Relaxed structures: SrFe2ZrO6

Biaxial strain was applied to SrFe2ZrO6 in the (001) plane. Positive strain is tensile. Indices refer to the conventional cell of the ordered crystal (Imm2). The atoms and the rest of the lattice relaxed, so that the only stress is the imposed one.

SrFe2ZrO6 (Imm2), -0.5% biaxial strain in the (001) plane, spin-polarized, relaxed in PBEsol (VASP):
{"group": "Imm2", "cell": {"a": 5.396, "b": 7.448, "c": 5.318}, "sites": [["Fe", "4d", 0, 0.246, 0.4973], ["O", "2a", 0, 0, 0.4355], ["O", "2b", 0, 0.5, 0.6508], ["O", "8e", 0.2249, 0.3084, 0.2222], ["Sr", "2a", 0, 0, 0.9939], ["Zr", "2b", 0, 0.5, 0.0365]]}

SrFe2ZrO6 (Imm2), +0.5% biaxial strain in the (001) plane, spin-polarized, relaxed in PBEsol (VASP):
{"group": "Imm2", "cell": {"a": 5.45, "b": 7.523, "c": 5.276}, "sites": [["Fe", "4d", 0, 0.2448, 0.4974], ["O", "2a", 0, 0, 0.4372], ["O", "2b", 0, 0.5, 0.6513], ["O", "8e", 0.2241, 0.3089, 0.2217], ["Sr", "2a", 0, 0, 0.9918], ["Zr", "2b", 0, 0.5, 0.0381]]}

SrFe2ZrO6 (Imm2), +1% biaxial strain in the (001) plane, spin-polarized, relaxed in PBEsol (VASP):
{"group": "Imm2", "cell": {"a": 5.477, "b": 7.56, "c": 5.256}, "sites": [["Fe", "4d", 0, 0.2442, 0.4974], ["O", "2a", 0, 0, 0.438], ["O", "2b", 0, 0.5, 0.6516], ["O", "8e", 0.2237, 0.3091, 0.2215], ["Sr", "2a", 0, 0, 0.9907], ["Zr", "2b", 0, 0.5, 0.0389]]}

SrFe2ZrO6 (Imm2), +1% biaxial strain in the (001) plane, other dimensions held, spin-polarized, relaxed in PBEsol (VASP):
{"group": "Imm2", "cell": {"a": 5.477, "b": 7.56, "c": 5.297}, "sites": [["Fe", "4d", 0, 0.2441, 0.4973], ["O", "2a", 0, 0, 0.4368], ["O", "2b", 0, 0.5, 0.6532], ["O", "8e", 0.2237, 0.3094, 0.2213], ["Sr", "2a", 0, 0, 0.9914], ["Zr", "2b", 0, 0.5, 0.039]]}
